Relaxed structures: YAgS2

Films of YAgS2 were cut with (001), (100) or (110) faces. Each has the bulk's composition, and bare surfaces. Indices refer to the conventional cell of the ordered crystal (C2/m). The in-plane lattice was held at the bulk's, and all atoms relaxed.

YAgS2 (C2/m), relaxed in HSE06:
{"group": "C2/m", "cell": {"a": 14.974, "b": 4.029, "c": 6.977, "beta": 116.45}, "sites": [["Ag", "4i", 0.0408, 0, 0.2463], ["S", "4i", 0.1403, 0.5, 0.4772], ["S", "4i", 0.1429, 0, 0.9836], ["Y", "4i", 0.2494, 0, 0.749]]}

The (001) surface of YAgS2 (C2/m), 12.2 Å film, relaxed in HSE06:
16
Lattice="7.7505 0.036 0 -1.065 3.8853 0 0 0 24.9719" pbc="T T F"
S 3.32 2.999 6.495
Ag 2.866 0.786 7.517
Y 4.962 3.449 8.292
S 0.816 0.224 9.119
S 5.114 1.402 9.888
Ag 2.846 0.78 10.639
Y -0.238 2.023 10.966
S 2.016 2.641 12.297
S 6.242 3.8 12.675
Y 1.81 0.496 14.006
Ag 6.476 1.775 14.333
S 4.209 1.154 15.084
S 0.756 2.296 15.853
Y 3.296 2.992 16.679
Ag 6.457 1.77 17.455
S 4.938 3.442 18.477

The (001) surface of YAgS2 (C2/m), 12.2 Å film, relaxed in PBEsol:
16
Lattice="7.5614 0.0001 0 -1.0569 3.8555 0 0 0 24.9719" pbc="T T F"
S 3.095 2.921 6.598
Ag 2.85 0.781 7.732
Y 4.779 3.383 8.366
S 0.789 0.216 9.149
S 4.937 1.353 9.963
Ag 2.711 0.743 10.713
Y -0.235 2.008 10.987
S 2.017 2.626 12.303
S 6.009 3.72 12.669
Y 1.758 0.482 13.985
Ag 6.373 1.747 14.259
S 4.146 1.137 15.009
S 0.734 2.274 15.823
Y 3.248 2.963 16.606
Ag 6.234 1.709 17.24
S 4.932 3.425 18.374

The (001) surface of YAgS2 (C2/m), 12.2 Å film, relaxed in r2SCAN:
16
Lattice="7.7325 0.0308 0 -1.0652 3.8857 0 0 0 24.9719" pbc="T T F"
S 3.211 2.969 6.534
Ag 2.82 0.773 7.603
Y 4.879 3.426 8.324
S 0.756 0.207 9.114
S 5.058 1.386 9.935
Ag 2.776 0.761 10.593
Y -0.267 2.016 10.981
S 2.022 2.643 12.268
S 6.212 3.792 12.704
Y 1.834 0.503 13.991
Ag 6.523 1.788 14.379
S 4.242 1.163 15.036
S 0.811 2.311 15.858
Y 3.356 3.009 16.648
Ag 6.48 1.776 17.369
S 5.023 3.466 18.438

The (100) surface of YAgS2 (C2/m), 13.0 Å film, relaxed in HSE06:
16
Lattice="4.0286 0 0 0 6.9786 0 0 0 24.6326" pbc="T T F"
Ag 0 5.802 6.567
S 2.014 4.569 7.436
S 0 1.126 7.503
Y 0 3.404 8.949
Y 2.014 6.957 8.959
S 2.014 2.298 10.403
S 0 5.733 10.41
Ag 2.014 4.851 11.769
Ag 2.014 1.917 12.864
S 0 1.035 14.223
S 2.014 4.47 14.23
Y 0 3.364 15.683
Y 2.014 6.789 15.673
S 0 5.641 17.13
S 2.014 2.198 17.197
Ag 0 0.966 18.066

The (100) surface of YAgS2 (C2/m), 13.0 Å film, relaxed in PBEsol:
16
Lattice="3.9978 0 0 0 6.8713 0 0 0 24.6326" pbc="T T F"
Ag 0 5.67 6.852
S 1.999 4.424 7.532
S 0 1.115 7.589
Y 1.999 6.819 9.034
Y 0 3.332 9.094
S 1.999 2.204 10.526
S 0 5.667 10.52
Ag 1.999 4.642 11.638
Ag 1.999 2.021 12.995
S 0 0.997 14.112
S 1.999 4.459 14.107
Y 0 3.332 15.538
Y 1.999 6.716 15.598
S 0 5.549 17.043
S 1.999 2.24 17.101
Ag 0 0.994 17.781

The (100) surface of YAgS2 (C2/m), 13.0 Å film, relaxed in r2SCAN:
16
Lattice="4.029 0 0 0 6.973 0 0 0 24.6326" pbc="T T F"
Ag 0 5.8 6.639
S 2.015 4.554 7.441
S 0 1.138 7.507
Y 0 3.405 8.972
Y 2.015 6.953 8.973
S 2.015 2.292 10.427
S 0 5.742 10.443
Ag 2.015 4.808 11.747
Ag 2.015 1.954 12.885
S 0 1.02 14.19
S 2.015 4.471 14.205
Y 0 3.357 15.661
Y 2.015 6.782 15.659
S 0 5.624 17.126
S 2.015 2.208 17.192
Ag 0 0.963 17.993

The (110) surface of YAgS2 (C2/m), 11.5 Å film, relaxed in HSE06:
24
Lattice="6.9787 0.022 0 -3.3621 6.9837 0 0 0 23.4183" pbc="T T F"
S 1.377 5.682 6.318
Ag 5.299 0.926 6.923
S -1.165 3.236 7.109
Y 3.566 4.624 7.224
Ag 0.672 1.943 8.304
S -2.243 6.514 8.501
Y 0.122 5.165 8.656
S 2.347 3.618 9.288
S 4.634 0.051 10.274
Y 3.54 5.649 10.877
S -1.048 4.268 11.053
Ag 5.564 1.921 11.682
Ag 1.43 2.954 11.737
S 1.064 0.585 12.365
Y 0.091 6.21 12.541
S 2.359 4.825 13.145
S 4.647 1.257 14.13
Y 3.509 6.694 14.763
S -1.104 5.323 14.918
Ag -0.657 2.91 15.114
Y 3.428 0.251 16.194
S 1.18 1.617 16.309
Ag 1.695 3.949 16.495
S 2.254 6.177 17.101

The (110) surface of YAgS2 (C2/m), 11.5 Å film, relaxed in PBEsol:
24
Lattice="6.8713 -0.0001 0 -3.3319 6.7877 0 0 0 23.4183" pbc="T T F"
S 1.291 5.386 6.395
S -1.19 2.933 7.274
Y 3.496 4.363 7.252
Ag 5.195 0.582 7.61
Ag 0.721 1.827 8.386
S -2.2 6.251 8.527
Y 0.107 4.859 8.714
S 2.37 3.381 9.362
S 4.55 0.053 10.229
Y 3.467 5.449 10.884
S -1.081 4.08 11.128
Ag 1.304 2.998 11.658
Ag 5.567 1.711 11.761
S 1.081 0.63 12.29
Y 0.072 6.048 12.535
S 2.321 4.656 13.189
S 4.501 1.329 14.056
Y 3.433 6.638 14.704
S -1.132 5.246 14.891
Ag -0.721 2.882 15.033
Ag 1.676 4.127 15.808
S 1.19 1.777 16.145
Y 3.376 0.346 16.167
S 2.248 6.111 17.023

The (110) surface of YAgS2 (C2/m), 11.5 Å film, relaxed in r2SCAN:
24
Lattice="6.973 0.015 0 -3.3663 6.9615 0 0 0 23.4183" pbc="T T F"
S 1.342 5.568 6.331
Ag 5.302 0.762 7.162
S -1.198 3.103 7.214
Y 3.533 4.5 7.238
Ag 0.618 1.867 8.485
S -2.262 6.422 8.484
Y 0.098 5.072 8.665
S 2.337 3.534 9.345
S 4.629 0.037 10.236
Y 3.525 5.588 10.878
S -1.059 4.246 11.102
Ag 5.62 1.87 11.617
Ag 1.364 2.98 11.802
S 1.069 0.589 12.317
Y 0.092 6.224 12.54
S 2.354 4.813 13.183
S 4.647 1.317 14.074
Y 3.519 6.74 14.753
Ag -0.608 2.968 14.933
S -1.094 5.375 14.934
Y 3.45 0.35 16.18
S 1.208 1.732 16.205
Ag 1.681 4.088 16.256
S 2.275 6.244 17.088
